Relaxed structures: IrMoO5

In IrMoO5 at 2 GPa, every Ir atom was replaced by Nb or Hf. Each began in the structure of IrMoO5, and the atoms and the lattice relaxed at 2 GPa within its symmetry.

NbMoO5 (Amm2), at 2 GPa, spin-polarized, relaxed in r2SCAN (VASP):
{"group": "Amm2", "cell": {"a": 3.785, "b": 3.841, "c": 12.868}, "sites": [["Mo", "2a", 0, 0, 0.8447], ["Nb", "2a", 0, 0, 0.1383], ["O", "2a", 0, 0, 0.3318], ["O", "2a", 0, 0, 0.6832], ["O", "2a", 0, 0, 0.9977], ["O", "2b", 0.5, 0, 0.1593], ["O", "2b", 0.5, 0, 0.845]]}

NbMoO5 (Amm2), at 2 GPa, spin-polarized, relaxed in PBEsol (VASP):
{"group": "Amm2", "cell": {"a": 3.785, "b": 3.823, "c": 12.8}, "sites": [["Mo", "2a", 0, 0, 0.8452], ["Nb", "2a", 0, 0, 0.1391], ["O", "2a", 0, 0, 0.3324], ["O", "2a", 0, 0, 0.6839], ["O", "2a", 0, 0, 0.9971], ["O", "2b", 0.5, 0, 0.157], ["O", "2b", 0.5, 0, 0.8453]]}

HfMoO5 (Amm2), at 2 GPa, relaxed in r2SCAN (VASP):
{"group": "Amm2", "cell": {"a": 3.814, "b": 3.827, "c": 13.277}, "sites": [["Hf", "2a", 0, 0, 0.1519], ["Mo", "2a", 0, 0, 0.8573], ["O", "2a", 0, 0, 0.3281], ["O", "2a", 0, 0, 0.7026], ["O", "2a", 0, 0, 0.9881], ["O", "2b", 0.5, 0, 0.1219], ["O", "2b", 0.5, 0, 0.8501]]}

HfMoO5 (Amm2), at 2 GPa, relaxed in PBEsol (VASP):
{"group": "Amm2", "cell": {"a": 3.808, "b": 3.825, "c": 13.218}, "sites": [["Hf", "2a", 0, 0, 0.1522], ["Mo", "2a", 0, 0, 0.8571], ["O", "2a", 0, 0, 0.3284], ["O", "2a", 0, 0, 0.7024], ["O", "2a", 0, 0, 0.9889], ["O", "2b", 0.5, 0, 0.1208], ["O", "2b", 0.5, 0, 0.8502]]}
